Relaxed structures: Cd4Hg2SeTe5

In Cd4Hg2SeTe5, one Te atom in 15 (site 5 of 5) was replaced by P or As. All runs used one cell of 36 atoms, in which the atoms and the lattice relaxed.

Cd4Hg2SeTe5 (P3m1), relaxed in r2SCAN:
{"group": "P3m1", "cell": {"a": 4.595, "c": 22.465}, "sites": [["Cd", "1a", 0, 0, 0.0084], ["Cd", "1a", 0, 0, 0.4984], ["Cd", "1b", "1/3", "2/3", 0.3288], ["Cd", "1c", "2/3", "1/3", 0.6683], ["Hg", "1b", "1/3", "2/3", 0.8378], ["Hg", "1c", "2/3", "1/3", 0.1591], ["Se", "1c", "2/3", "1/3", 0.0393], ["Te", "1a", 0, 0, 0.3722], ["Te", "1a", 0, 0, 0.8816], ["Te", "1b", "1/3", "2/3", 0.2026], ["Te", "1b", "1/3", "2/3", 0.7114], ["Te", "1c", "2/3", "1/3", 0.5419]]}

Cd4Hg2SeTe5 (P3m1), relaxed in r2SCAN+D4:
{"group": "P3m1", "cell": {"a": 4.576, "c": 22.368}, "sites": [["Cd", "1a", 0, 0, 0.0086], ["Cd", "1a", 0, 0, 0.4984], ["Cd", "1b", "1/3", "2/3", 0.3287], ["Cd", "1c", "2/3", "1/3", 0.6684], ["Hg", "1b", "1/3", "2/3", 0.8378], ["Hg", "1c", "2/3", "1/3", 0.159], ["Se", "1c", "2/3", "1/3", 0.0391], ["Te", "1a", 0, 0, 0.3721], ["Te", "1a", 0, 0, 0.8818], ["Te", "1b", "1/3", "2/3", 0.2026], ["Te", "1b", "1/3", "2/3", 0.7115], ["Te", "1c", "2/3", "1/3", 0.542]]}

P substituting for Te (site 5 of 5) in Cd4Hg2SeTe5 (P3m1), 1 in 15, relaxed in r2SCAN:
{"group": "P31m", "cell": {"a": 7.891, "c": 22.347}, "sites": [["Cd", "1a", 0, 0, 0.6813], ["Cd", "2b", "1/3", "2/3", 0.6766], ["Cd", "3c", 0, 0.3328, 0.5057], ["Cd", "3c", 0, 0.3334, 0.9865], ["Cd", "3c", 0, 0.6672, 0.3336], ["Hg", "1a", 0, 0, 0.1608], ["Hg", "2b", "1/3", "2/3", 0.1619], ["Hg", "3c", 0, 0.7066, 0.8327], ["P", "1a", 0, 0, 0.7946], ["Se", "3c", 0, 0.6676, 0.9565], ["Te", "1a", 0, 0, 0.2878], ["Te", "2b", "1/3", "2/3", 0.2885], ["Te", "2b", "1/3", "2/3", 0.8025], ["Te", "3c", 0, 0.3312, 0.6315], ["Te", "3c", 0, 0.3341, 0.116], ["Te", "3c", 0, 0.6663, 0.4598]]}

P substituting for Te (site 5 of 5) in Cd4Hg2SeTe5 (P3m1), 1 in 15, relaxed in PBEsol:
{"group": "P31m", "cell": {"a": 7.813, "c": 22.134}, "sites": [["Cd", "1a", 0, 0, 0.6815], ["Cd", "2b", "1/3", "2/3", 0.6762], ["Cd", "3c", 0, 0.3327, 0.5057], ["Cd", "3c", 0, 0.3331, 0.987], ["Cd", "3c", 0, 0.6671, 0.3337], ["Hg", "1a", 0, 0, 0.1611], ["Hg", "2b", "1/3", "2/3", 0.162], ["Hg", "3c", 0, 0.7048, 0.8327], ["P", "1a", 0, 0, 0.7946], ["Se", "3c", 0, 0.6673, 0.9562], ["Te", "1a", 0, 0, 0.2879], ["Te", "2b", "1/3", "2/3", 0.2885], ["Te", "2b", "1/3", "2/3", 0.8021], ["Te", "3c", 0, 0.3307, 0.6314], ["Te", "3c", 0, 0.334, 0.116], ["Te", "3c", 0, 0.6662, 0.4598]]}

P substituting for Te (site 5 of 5) in Cd4Hg2SeTe5 (P3m1), 1 in 15, relaxed in r2SCAN+D4:
{"group": "P31m", "cell": {"a": 7.858, "c": 22.251}, "sites": [["Cd", "1a", 0, 0, 0.6811], ["Cd", "2b", "1/3", "2/3", 0.6769], ["Cd", "3c", 0, 0.3329, 0.5057], ["Cd", "3c", 0, 0.3334, 0.9865], ["Cd", "3c", 0, 0.6673, 0.3335], ["Hg", "1a", 0, 0, 0.1605], ["Hg", "2b", "1/3", "2/3", 0.1618], ["Hg", "3c", 0, 0.7066, 0.8329], ["P", "1a", 0, 0, 0.7944], ["Se", "3c", 0, 0.6675, 0.9566], ["Te", "1a", 0, 0, 0.2876], ["Te", "2b", "1/3", "2/3", 0.2884], ["Te", "2b", "1/3", "2/3", 0.8029], ["Te", "3c", 0, 0.3314, 0.6316], ["Te", "3c", 0, 0.3342, 0.1157], ["Te", "3c", 0, 0.6664, 0.4598]]}

As substituting for Te (site 5 of 5) in Cd4Hg2SeTe5 (P3m1), 1 in 15, relaxed in r2SCAN:
{"group": "P31m", "cell": {"a": 7.914, "c": 22.377}, "sites": [["As", "1a", 0, 0, 0.7936], ["Cd", "1a", 0, 0, 0.6765], ["Cd", "2b", "1/3", "2/3", 0.6758], ["Cd", "3c", 0, 0.3329, 0.9881], ["Cd", "3c", 0, 0.3337, 0.5044], ["Cd", "3c", 0, 0.6671, 0.3329], ["Hg", "1a", 0, 0, 0.1611], ["Hg", "2b", "1/3", "2/3", 0.1619], ["Hg", "3c", 0, 0.6984, 0.8351], ["Se", "3c", 0, 0.6669, 0.9581], ["Te", "1a", 0, 0, 0.288], ["Te", "2b", "1/3", "2/3", 0.2886], ["Te", "2b", "1/3", "2/3", 0.8018], ["Te", "3c", 0, 0.3333, 0.6303], ["Te", "3c", 0, 0.3339, 0.1169], ["Te", "3c", 0, 0.667, 0.4592]]}

As substituting for Te (site 5 of 5) in Cd4Hg2SeTe5 (P3m1), 1 in 15, relaxed in PBEsol:
{"group": "P31m", "cell": {"a": 7.832, "c": 22.182}, "sites": [["As", "1a", 0, 0, 0.7937], ["Cd", "1a", 0, 0, 0.6767], ["Cd", "2b", "1/3", "2/3", 0.6754], ["Cd", "3c", 0, 0.3327, 0.9884], ["Cd", "3c", 0, 0.3337, 0.5044], ["Cd", "3c", 0, 0.667, 0.3332], ["Hg", "1a", 0, 0, 0.1615], ["Hg", "2b", "1/3", "2/3", 0.1622], ["Hg", "3c", 0, 0.6961, 0.8352], ["Se", "3c", 0, 0.6667, 0.9577], ["Te", "1a", 0, 0, 0.2881], ["Te", "2b", "1/3", "2/3", 0.2886], ["Te", "2b", "1/3", "2/3", 0.8012], ["Te", "3c", 0, 0.333, 0.6301], ["Te", "3c", 0, 0.3338, 0.1169], ["Te", "3c", 0, 0.667, 0.4593]]}

As substituting for Te (site 5 of 5) in Cd4Hg2SeTe5 (P3m1), 1 in 15, relaxed in r2SCAN+D4:
{"group": "P31m", "cell": {"a": 7.877, "c": 22.298}, "sites": [["As", "1a", 0, 0, 0.7933], ["Cd", "1a", 0, 0, 0.6763], ["Cd", "2b", "1/3", "2/3", 0.6762], ["Cd", "3c", 0, 0.3329, 0.9879], ["Cd", "3c", 0, 0.3339, 0.5044], ["Cd", "3c", 0, 0.6672, 0.333], ["Hg", "1a", 0, 0, 0.161], ["Hg", "2b", "1/3", "2/3", 0.162], ["Hg", "3c", 0, 0.6985, 0.8353], ["Se", "3c", 0, 0.6669, 0.9581], ["Te", "1a", 0, 0, 0.2878], ["Te", "2b", "1/3", "2/3", 0.2884], ["Te", "2b", "1/3", "2/3", 0.8021], ["Te", "3c", 0, 0.3337, 0.6303], ["Te", "3c", 0, 0.334, 0.1166], ["Te", "3c", 0, 0.6671, 0.4592]]}
